Relaxed structures: GaAlN2

In GaAlN2, every N atom was replaced by P, As or Sb. Each began in the structure of GaAlN2, and the atoms and the lattice relaxed within its symmetry.

GaAlN2 (Pmn21), relaxed in r2SCAN (our DFT code):
{"group": "Pmn2_1", "cell": {"a": 3.144, "b": 5.445, "c": 5.088}, "sites": [["Al", "2a", 0, 0.0812, 0.9977], ["Ga", "2a", 0, 0.4143, 0.4986], ["N", "2a", 0, 0.0751, 0.372], ["N", "2a", 0, 0.4093, 0.8817]]}

GaAlN2 (Pmn21), relaxed in PBEsol+D3(BJ) (VASP):
{"group": "Pmn2_1", "cell": {"a": 3.129, "b": 5.417, "c": 5.063}, "sites": [["Al", "2a", 0, 0.0811, 0.9977], ["Ga", "2a", 0, 0.4143, 0.4987], ["N", "2a", 0, 0.0755, 0.3722], ["N", "2a", 0, 0.4099, 0.8814]]}

GaAlN2 (Pmn21), relaxed in LDA (CP2K):
{"group": "Pmn2_1", "cell": {"a": 3.123, "b": 5.407, "c": 5.064}, "sites": [["Al", "2a", 0, 0.081, 0.9978], ["Ga", "2a", 0, 0.4139, 0.4991], ["N", "2a", 0, 0.0743, 0.3712], ["N", "2a", 0, 0.4089, 0.8819]]}

GaAlP2 (Pmn21), relaxed in r2SCAN (our DFT code):
{"group": "Pmn2_1", "cell": {"a": 3.855, "b": 6.677, "c": 6.348}, "sites": [["Al", "2a", 0, 0.0827, 0.0002], ["Ga", "2a", 0, 0.4172, 0.5007], ["P", "2a", 0, 0.0839, 0.3744], ["P", "2a", 0, 0.4165, 0.8747]]}

GaAlP2 (Pmn21), relaxed in LDA (CP2K):
{"group": "Pmn2_1", "cell": {"a": 3.818, "b": 6.612, "c": 6.294}, "sites": [["Al", "2a", 0, 0.0826, 0.0002], ["Ga", "2a", 0, 0.4174, 0.501], ["P", "2a", 0, 0.084, 0.3742], ["P", "2a", 0, 0.4163, 0.8747]]}

GaAlAs2 (Pmn21), relaxed in r2SCAN (our DFT code):
{"group": "Pmn2_1", "cell": {"a": 4.0, "b": 6.927, "c": 6.59}, "sites": [["Al", "2a", 0, 0.0825, 0.0007], ["As", "2a", 0, 0.0832, 0.3743], ["As", "2a", 0, 0.4161, 0.8746], ["Ga", "2a", 0, 0.4169, 0.5004]]}

GaAlAs2 (Pmn21), relaxed in LDA (CP2K):
{"group": "Pmn2_1", "cell": {"a": 3.968, "b": 6.868, "c": 6.535}, "sites": [["Al", "2a", 0, 0.0826, 0.0006], ["As", "2a", 0, 0.083, 0.3743], ["As", "2a", 0, 0.4161, 0.8747], ["Ga", "2a", 0, 0.4168, 0.5004]]}

GaAlSb2 (Pmn21), relaxed in r2SCAN (our DFT code):
{"group": "Pmn2_1", "cell": {"a": 4.339, "b": 7.513, "c": 7.154}, "sites": [["Al", "2a", 0, 0.0831, 0.0009], ["Ga", "2a", 0, 0.4174, 0.5003], ["Sb", "2a", 0, 0.0846, 0.3751], ["Sb", "2a", 0, 0.4174, 0.8736]]}

GaAlSb2 (Pmn21), relaxed in PBEsol (our DFT code):
{"group": "Pmn2_1", "cell": {"a": 4.325, "b": 7.488, "c": 7.122}, "sites": [["Al", "2a", 0, 0.0831, 0.0008], ["Ga", "2a", 0, 0.4177, 0.5003], ["Sb", "2a", 0, 0.085, 0.3754], ["Sb", "2a", 0, 0.4175, 0.8735]]}

GaAlSb2 (Pmn21), relaxed in PBEsol+D3(BJ) (VASP):
{"group": "Pmn2_1", "cell": {"a": 4.283, "b": 7.416, "c": 7.057}, "sites": [["Al", "2a", 0, 0.0831, 0.0008], ["Ga", "2a", 0, 0.4182, 0.5004], ["Sb", "2a", 0, 0.0857, 0.3755], ["Sb", "2a", 0, 0.4177, 0.8732]]}

GaAlSb2 (Pmn21), relaxed in LDA (CP2K):
{"group": "Pmn2_1", "cell": {"a": 4.286, "b": 7.417, "c": 7.064}, "sites": [["Al", "2a", 0, 0.083, 0.0008], ["Ga", "2a", 0, 0.4177, 0.5004], ["Sb", "2a", 0, 0.0846, 0.3751], ["Sb", "2a", 0, 0.4172, 0.8737]]}
